Relaxed structures: Zr3TiSe4

Biaxial strain was applied to Zr3TiSe4 in the (100) plane. Positive strain is tensile. Indices refer to the conventional cell of the ordered crystal (Fdd2). On the hexagonal axes of the simpler crystal in which Ti and Zr aren't told apart, (100) is of the type {10-10}. The atoms and the rest of the lattice relaxed, so that the only stress is the imposed one.

Zr3TiSe4 (Fdd2), -0.8% biaxial strain in the (100) plane, relaxed in r2SCAN (VASP):
{"group": "Fdd2", "cell": {"a": 12.261, "b": 14.429, "c": 6.963}, "sites": [["Se", "16b", 0.0824, 0.1215, 0.0046], ["Se", "16b", 0.086, 0.1263, 0.4951], ["Ti", "8a", 0, 0, 0.2606], ["Zr", "8a", 0, 0, 0.7404], ["Zr", "16b", 0.0026, 0.2492, 0.7498]]}

Zr3TiSe4 (Fdd2), -0.8% biaxial strain in the (100) plane, relaxed in PBEsol (Quantum ESPRESSO):
{"group": "Fdd2", "cell": {"a": 12.043, "b": 14.362, "c": 6.847}, "sites": [["Se", "16b", 0.0823, 0.1226, 0.0053], ["Se", "16b", 0.0857, 0.1252, 0.495], ["Ti", "8a", 0, 0, 0.2531], ["Zr", "8a", 0, 0, 0.7465], ["Zr", "16b", 0.0011, 0.2489, 0.7499]]}

Zr3TiSe4 (Fdd2), -1.6% biaxial strain in the (100) plane, relaxed in r2SCAN (VASP):
{"group": "Fdd2", "cell": {"a": 12.37, "b": 14.313, "c": 6.907}, "sites": [["Se", "16b", 0.0833, 0.1213, 0.0047], ["Se", "16b", 0.0871, 0.1263, 0.495], ["Ti", "8a", 0, 0, 0.2612], ["Zr", "8a", 0, 0, 0.7398], ["Zr", "16b", 0.0026, 0.2492, 0.7498]]}

Zr3TiSe4 (Fdd2), -1.6% biaxial strain in the (100) plane, relaxed in PBEsol (Quantum ESPRESSO):
{"group": "Fdd2", "cell": {"a": 12.147, "b": 14.246, "c": 6.792}, "sites": [["Se", "16b", 0.0833, 0.1225, 0.0054], ["Se", "16b", 0.0868, 0.1251, 0.4949], ["Ti", "8a", 0, 0, 0.2533], ["Zr", "8a", 0, 0, 0.7463], ["Zr", "16b", 0.0011, 0.2489, 0.7499]]}

Zr3TiSe4 (Fdd2), -2.4% biaxial strain in the (100) plane, relaxed in r2SCAN (VASP):
{"group": "Fdd2", "cell": {"a": 12.483, "b": 14.197, "c": 6.851}, "sites": [["Se", "16b", 0.0843, 0.1213, 0.0047], ["Se", "16b", 0.0883, 0.1263, 0.4949], ["Ti", "8a", 0, 0, 0.2615], ["Zr", "8a", 0, 0, 0.7394], ["Zr", "16b", 0.0025, 0.2491, 0.7499]]}

Zr3TiSe4 (Fdd2), -2.4% biaxial strain in the (100) plane, relaxed in PBEsol (Quantum ESPRESSO):
{"group": "Fdd2", "cell": {"a": 12.253, "b": 14.13, "c": 6.737}, "sites": [["Se", "16b", 0.0843, 0.3776, 0.7445], ["Se", "16b", 0.0879, 0.3749, 0.2552], ["Ti", "8a", 0, 0, 0.9965], ["Zr", "8a", 0, 0, 0.504], ["Zr", "16b", 0.0011, 0.2511, 0.0001]]}

Zr3TiSe4 (Fdd2), -2.4% biaxial strain in the (100) plane, other dimensions held, relaxed in r2SCAN (VASP):
{"group": "Fdd2", "cell": {"a": 12.152, "b": 14.197, "c": 6.851}, "sites": [["Se", "16b", 0.0827, 0.1217, 0.0052], ["Se", "16b", 0.0865, 0.1259, 0.4948], ["Ti", "8a", 0, 0, 0.2578], ["Zr", "8a", 0, 0, 0.7425], ["Zr", "16b", 0.002, 0.249, 0.7498]]}

Zr3TiSe4 (Fdd2), -2.4% biaxial strain in the (100) plane, other dimensions held, relaxed in PBEsol (Quantum ESPRESSO):
{"group": "Fdd2", "cell": {"a": 11.943, "b": 14.13, "c": 6.737}, "sites": [["Se", "16b", 0.0827, 0.3775, 0.7442], ["Se", "16b", 0.0864, 0.3748, 0.2555], ["Ti", "8a", 0, 0, 0.9969], ["Zr", "8a", 0, 0, 0.5036], ["Zr", "16b", 0.0011, 0.2513, 0.0001]]}
